Relaxed structures: CaCuP

One point defect at a time was put into CaCuP: Cu-on-P antisite; Ca vacancy. The perfect cell has 24 atoms. Its lattice was held, and the atoms relaxed.

CaCuP (P63/mmc), relaxed in LDA (CP2K):
{"group": "P6_3/mmc", "cell": {"a": 3.949, "c": 7.759}, "sites": [["Ca", "2a", 0, 0, 0], ["Cu", "2d", "1/3", "2/3", 0.75], ["P", "2c", "1/3", "2/3", 0.25]]}

A neutral Cu-on-P antisite in CaCuP (P63/mmc), 24-atom cell, relaxed in r2SCAN (VASP):
{"group": "P-6m2", "cell": {"a": 8.028, "c": 7.901}, "sites": [["Ca", "2h", "1/3", "2/3", 0.2554], ["Ca", "6n", 0.3339, 0.167, 0.2502], ["Cu", "1a", 0, 0, 0], ["Cu", "1b", 0, 0, 0.5], ["Cu", "1e", "2/3", "1/3", 0], ["Cu", "3j", 0.1739, 0.3478, 0], ["Cu", "3k", 0.5001, 0.0002, 0.5], ["P", "1f", "2/3", "1/3", 0.5], ["P", "3j", 0.5014, 0.0028, 0], ["P", "3k", 0.1663, 0.3327, 0.5]]}

A neutral Cu-on-P antisite in CaCuP (P63/mmc), 24-atom cell, relaxed in PBEsol (VASP):
{"group": "P-6m2", "cell": {"a": 7.974, "c": 7.8}, "sites": [["Ca", "2i", "2/3", "1/3", 0.2557], ["Ca", "6n", 0.167, 0.334, 0.25], ["Cu", "1a", 0, 0, 0], ["Cu", "1b", 0, 0, 0.5], ["Cu", "1c", "1/3", "2/3", 0], ["Cu", "3j", 0.3485, 0.1742, 0], ["Cu", "3k", 0.0002, 0.5001, 0.5], ["P", "1d", "1/3", "2/3", 0.5], ["P", "3j", 0.0032, 0.5016, 0], ["P", "3k", 0.3325, 0.1662, 0.5]]}

A neutral Cu-on-P antisite in CaCuP (P63/mmc), 24-atom cell, relaxed in LDA (CP2K):
{"group": "P-6m2", "cell": {"a": 7.898, "c": 7.759}, "sites": [["Ca", "2h", "1/3", "2/3", 0.2445], ["Ca", "6n", 0.3331, 0.1665, 0.2503], ["Cu", "1b", 0, 0, 0.5], ["Cu", "1e", "2/3", "1/3", 0], ["Cu", "1f", "2/3", "1/3", 0.5], ["Cu", "3j", 0.1665, 0.333, 0], ["Cu", "3k", 0.0147, 0.5073, 0.5], ["P", "1a", 0, 0, 0], ["P", "3j", 0.5004, 0.0009, 0], ["P", "3k", 0.1651, 0.3301, 0.5]]}

A neutral Ca vacancy in CaCuP (P63/mmc), 24-atom cell, relaxed in r2SCAN (VASP):
{"group": "P-3m1", "cell": {"a": 8.028, "c": 7.901}, "sites": [["Ca", "1a", 0, 0, 0], ["Ca", "3e", 0, 0.5, 0], ["Ca", "3f", 0, 0.5, 0.5], ["Cu", "2d", "1/3", "2/3", 0.2439], ["Cu", "6i", 0.1633, 0.3265, 0.7421], ["P", "2d", "1/3", "2/3", 0.7433], ["P", "6i", 0.1679, 0.3358, 0.2458]]}

A neutral Ca vacancy in CaCuP (P63/mmc), 24-atom cell, relaxed in LDA (CP2K):
{"group": "P-3m1", "cell": {"a": 7.898, "c": 7.759}, "sites": [["Ca", "1a", 0, 0, 0], ["Ca", "3e", 0, 0.5, 0], ["Ca", "3f", 0, 0.5, 0.5], ["Cu", "2d", "1/3", "2/3", 0.2438], ["Cu", "6i", 0.164, 0.328, 0.7423], ["P", "2d", "1/3", "2/3", 0.7441], ["P", "6i", 0.1675, 0.3349, 0.2467]]}
